Crystal record: Ca8Bi4SO (Cmmm)

This crystal was built from Ca4Bi2O (I4/mmm) by replacing 50% of the O by S in an ordered pattern.

We optimised the atoms and lattice with plane-wave PBEsol in VASP, keeping the symmetry. We then ran the hybrid HSE06+D3(BJ) (VASP) on the result. For comparison we relaxed it with the machine-learned potential MACE-MPA-0.

Computing times, on virtual CPUs of a shared server
Method | k-points | Work | Runs | Total CPU time
PBEsol (VASP) | 4×4×4 | 3 cells of 14 atoms, relaxed | 29 | 4.8 h
revTPSS (VASP) | 4×4×4 | 2 cells of 14 atoms, fixed geometry | 9 | 3 h
HSE06+D3(BJ) (VASP) | 2×2×2 | 3 cells of 14 atoms, fixed geometry | 3 | 97 min
MACE-MPA-0 | n/a | 3 cells of 14 atoms, relaxed, some with phonons and elastic constants | 78 | 0.8 min
This crystal was computed as one of a series. A total includes any relaxation, mostly from another method's geometry, and further runs for band edges, spin states, other properties or references, whose cells and meshes can differ.

Spin-orbit coupling is left out of the properties listed below, though the crystal holds Bi. The formation energy's elemental references include the S8 molecule.

The crystal is orthorhombic (Cmmm). Its primitive cell in extended XYZ format, in Å:
14
Lattice="0 4.8852 4.8852 0 4.8816 -4.8816 -8.2684 2.4426 2.4426" pbc="T T T"
S 0 2.443 2.443
O 0 2.441 -2.441
Ca -2.811 2.443 2.443
Ca -2.797 7.326 2.444
Ca 0 5.047 2.446
Ca 0 4.72 -2.442
Ca -5.471 4.883 0.002
Ca -5.457 4.885 4.885
Ca 0 7.327 0.165
Ca 0 2.439 -0.162
Bi -5.988 2.443 2.443
Bi -5.973 7.326 2.444
Bi -2.296 4.883 0.002
Bi -2.28 4.885 4.885

At 0 K, local-orbital PBEsol+D3(BJ) in the program SIESTA finds no imaginary vibration at the zone centre. Its PBEsol energy of mixing from Ca4Bi2O and Ca4Bi2S in the I4/mmm structure is −14 meV/atom.

Property | Method and value
Band gap (eV) | PBEsol gives 0.79, HSE06+D3(BJ) gives 1.43
Formation energy (eV/atom) | PBEsol gives −1.415, MACE-MPA-0 gives −1.373
Volume per atom (Å³) | PBEsol gives 28.17, MACE-MPA-0 gives 29.67
Bulk modulus (GPa) | MACE-MPA-0 gives 39

In PBEsol the gap is indirect; the valence edge is mainly Bi p; the conduction edge is mainly Ca d.